Relaxed structures: Ru3Pt2NiAl2

In Ru3Pt2NiAl2, a fraction x of the Ni atoms was replaced by Cu. Every composition used one cell of 16 atoms with 2 of these sites, and the atoms and the lattice relaxed.

Ru6Pt4CuNiAl4 (I4/mmm), relaxed in PBEsol (VASP):
{"group": "I4/mmm", "cell": {"a": 3.917, "c": 28.065}, "sites": [["Al", "8g", 0, 0.5, 0.057], ["Cu", "2b", 0, 0, 0.5], ["Ni", "2a", 0, 0, 0], ["Pt", "8g", 0, 0.5, 0.1829], ["Ru", "4e", 0, 0, 0.1149], ["Ru", "4e", 0, 0, 0.25], ["Ru", "4e", 0, 0, 0.3845]]}

Ru3Pt2CuAl2 (P4/mmm), relaxed in r2SCAN (VASP):
{"group": "P4/mmm", "cell": {"a": 2.816, "c": 13.897}, "sites": [["Al", "2g", 0, 0, 0.3831], ["Cu", "1d", 0.5, 0.5, 0.5], ["Pt", "2g", 0, 0, 0.1347], ["Ru", "1c", 0.5, 0.5, 0], ["Ru", "2h", 0.5, 0.5, 0.2716]]}

Ru3Pt2CuAl2 (P4/mmm), relaxed in PBEsol (VASP):
{"group": "P4/mmm", "cell": {"a": 2.792, "c": 13.964}, "sites": [["Al", "2g", 0, 0, 0.3818], ["Cu", "1d", 0.5, 0.5, 0.5], ["Pt", "2g", 0, 0, 0.1335], ["Ru", "1c", 0.5, 0.5, 0], ["Ru", "2h", 0.5, 0.5, 0.269]]}
